Relaxed structures: ScBC

Films of ScBC with (11-20) faces were cut to different thicknesses. Each has the bulk's composition, and bare surfaces. The in-plane lattice was held at the bulk's, and all atoms relaxed.

The (11-20) surface of ScBC (P63/mmc), 4.4 Å film, relaxed in r2SCAN (VASP):
18
Lattice="7.3389 0 0 0 5.0455 0 0 0 15.9022" pbc="T T F"
Sc 0 2.523 6.264
Sc 3.669 2.523 6.264
B 1.835 0.7 6.549
B 5.504 4.346 6.549
C 5.504 0.857 6.593
C 1.835 4.189 6.593
Sc 0 0 7.951
Sc 3.669 0 7.951
C 1.835 1.645 7.951
B 5.504 1.747 7.951
B 1.835 3.299 7.951
C 5.504 3.401 7.951
C 5.504 0.857 9.309
C 1.835 4.189 9.309
B 1.835 0.7 9.353
B 5.504 4.346 9.353
Sc 0 2.523 9.638
Sc 3.669 2.523 9.638

The (11-20) surface of ScBC (P63/mmc), 4.4 Å film, relaxed in PBEsol (Quantum ESPRESSO):
18
Lattice="7.1875 0 0 0 5.0218 0 0 0 15.9022" pbc="T T F"
Sc 0 2.511 6.305
Sc 3.594 2.511 6.305
B 1.797 0.702 6.561
C 5.391 0.847 6.599
C 1.797 4.175 6.599
B 5.391 4.319 6.561
Sc 0 0 7.951
Sc 3.594 0 7.951
C 1.797 1.643 7.951
B 5.391 1.734 7.951
B 1.797 3.288 7.951
C 5.391 3.379 7.951
B 1.797 0.702 9.341
C 5.391 0.847 9.303
C 1.797 4.175 9.303
B 5.391 4.319 9.341
Sc 0 2.511 9.597
Sc 3.594 2.511 9.597

The (11-20) surface of ScBC (P63/mmc), 5.8 Å film, relaxed in r2SCAN (VASP):
24
Lattice="7.3389 0 0 0 5.0455 0 0 0 17.3533" pbc="T T F"
Sc 0 2.523 6.22
Sc 3.669 2.523 6.22
B 1.835 0.734 6.523
B 5.504 4.311 6.523
C 5.504 0.84 6.592
C 1.835 4.205 6.592
Sc 0 0 7.882
Sc 3.669 0 7.882
C 1.835 1.642 7.926
B 5.504 1.721 7.935
B 1.835 3.324 7.935
C 5.504 3.403 7.926
B 1.835 0.801 9.418
C 5.504 0.88 9.427
C 1.835 4.165 9.427
B 5.504 4.244 9.418
Sc 0 2.523 9.472
Sc 3.669 2.523 9.472
C 1.835 1.683 10.762
B 5.504 1.788 10.83
B 1.835 3.257 10.83
C 5.504 3.363 10.762
Sc 0 0 11.133
Sc 3.669 0 11.133

The (11-20) surface of ScBC (P63/mmc), 5.8 Å film, relaxed in PBEsol (Quantum ESPRESSO):
24
Lattice="7.1875 0 0 0 5.0218 0 0 0 17.3533" pbc="T T F"
Sc 0 2.511 6.265
Sc 3.594 2.511 6.265
B 1.797 0.732 6.539
B 5.391 4.29 6.539
C 5.391 0.834 6.601
C 1.797 4.188 6.601
Sc 0 0 7.898
Sc 3.594 0 7.898
C 1.797 1.638 7.926
B 5.391 1.711 7.941
B 1.797 3.311 7.941
C 5.391 3.384 7.926
B 1.797 0.8 9.413
C 5.391 0.873 9.427
C 1.797 4.149 9.427
B 5.391 4.222 9.413
Sc 0 2.511 9.455
Sc 3.594 2.511 9.455
C 1.797 1.677 10.752
B 5.391 1.779 10.815
B 1.797 3.243 10.815
C 5.391 3.345 10.752
Sc 0 0 11.088
Sc 3.594 0 11.088

The (11-20) surface of ScBC (P63/mmc), 7.3 Å film, relaxed in r2SCAN (VASP):
30
Lattice="7.3389 0 0 0 5.0455 0 0 0 18.8044" pbc="T T F"
Sc 0 2.523 6.208
Sc 3.669 2.523 6.208
B 1.835 0.739 6.505
B 5.504 4.306 6.505
C 5.504 0.843 6.579
C 1.835 4.203 6.579
Sc 0 0 7.854
Sc 3.669 0 7.854
C 1.835 1.652 7.938
B 5.504 1.707 7.924
B 1.835 3.338 7.924
C 5.504 3.394 7.938
B 1.835 0.822 9.402
C 5.504 0.881 9.402
Sc 0 2.523 9.402
Sc 3.669 2.523 9.402
C 1.835 4.164 9.402
B 5.504 4.224 9.402
C 1.835 1.652 10.866
B 5.504 1.707 10.88
B 1.835 3.338 10.88
C 5.504 3.394 10.866
Sc 0 0 10.951
Sc 3.669 0 10.951
C 5.504 0.843 12.225
C 1.835 4.203 12.225
B 1.835 0.739 12.299
B 5.504 4.306 12.299
Sc 0 2.523 12.597
Sc 3.669 2.523 12.597

The (11-20) surface of ScBC (P63/mmc), 7.3 Å film, relaxed in PBEsol (Quantum ESPRESSO):
30
Lattice="7.1875 0 0 0 5.0218 0 0 0 18.8044" pbc="T T F"
Sc 0 2.511 6.271
Sc 3.594 2.511 6.271
B 1.797 0.735 6.531
B 5.391 4.287 6.531
C 5.391 0.833 6.595
C 1.797 4.189 6.595
Sc 0 0 7.878
Sc 3.594 0 7.878
C 1.797 1.651 7.94
B 5.391 1.7 7.934
B 1.797 3.322 7.934
C 5.391 3.371 7.94
B 1.797 0.82 9.402
C 5.391 0.872 9.402
Sc 0 2.511 9.402
Sc 3.594 2.511 9.402
C 1.797 4.15 9.402
B 5.391 4.202 9.402
Sc 0 0 10.926
Sc 3.594 0 10.926
C 1.797 1.651 10.865
B 5.391 1.7 10.871
B 1.797 3.322 10.871
C 5.391 3.371 10.865
C 5.391 0.833 12.209
C 1.797 4.189 12.209
B 1.797 0.735 12.273
B 5.391 4.287 12.273
Sc 0 2.511 12.534
Sc 3.594 2.511 12.534

The (11-20) surface of ScBC (P63/mmc), 8.7 Å film, relaxed in r2SCAN (VASP):
36
Lattice="7.3389 0 0 0 5.0455 0 0 0 20.2555" pbc="T T F"
Sc 0 2.523 6.203
Sc 3.669 2.523 6.203
B 1.835 0.741 6.501
B 5.504 4.305 6.501
C 5.504 0.841 6.572
C 1.835 4.205 6.572
Sc 0 0 7.852
Sc 3.669 0 7.852
C 1.835 1.651 7.933
B 5.504 1.706 7.915
B 1.835 3.34 7.915
C 5.504 3.394 7.933
B 1.835 0.829 9.393
C 5.504 0.867 9.412
Sc 0 2.523 9.378
Sc 3.669 2.523 9.378
C 1.835 4.178 9.412
B 5.504 4.216 9.393
C 1.835 1.655 10.843
C 5.504 3.39 10.843
Sc 0 0 10.877
Sc 3.669 0 10.877
B 5.504 1.694 10.863
B 1.835 3.352 10.863
B 1.835 0.817 12.34
C 5.504 0.872 12.322
C 1.835 4.174 12.322
B 5.504 4.229 12.34
Sc 0 2.523 12.404
Sc 3.669 2.523 12.404
C 1.835 1.682 13.683
C 5.504 3.363 13.683
B 5.504 1.782 13.754
B 1.835 3.263 13.754
Sc 0 0 14.053
Sc 3.669 0 14.053

The (11-20) surface of ScBC (P63/mmc), 8.7 Å film, relaxed in PBEsol (Quantum ESPRESSO):
36
Lattice="7.1875 0 0 0 5.0218 0 0 0 20.2555" pbc="T T F"
Sc 0 2.511 6.263
Sc 3.594 2.511 6.263
B 1.797 0.734 6.532
B 5.391 4.288 6.532
C 5.391 0.834 6.588
C 1.797 4.188 6.588
Sc 0 0 7.884
Sc 3.594 0 7.884
C 1.797 1.648 7.938
B 5.391 1.699 7.928
B 1.797 3.323 7.928
C 5.391 3.374 7.938
B 1.797 0.827 9.396
C 5.391 0.861 9.414
Sc 0 2.511 9.385
Sc 3.594 2.511 9.385
C 1.797 4.161 9.414
B 5.391 4.195 9.396
C 1.797 1.65 10.842
C 5.391 3.371 10.842
Sc 0 0 10.871
Sc 3.594 0 10.871
B 5.391 1.684 10.859
B 1.797 3.338 10.859
B 1.797 0.812 12.328
C 5.391 0.863 12.318
C 1.797 4.159 12.318
B 5.391 4.21 12.328
Sc 0 2.511 12.372
Sc 3.594 2.511 12.372
C 1.797 1.677 13.668
B 5.391 1.777 13.723
B 1.797 3.245 13.723
C 5.391 3.345 13.668
Sc 0 0 13.992
Sc 3.594 0 13.992
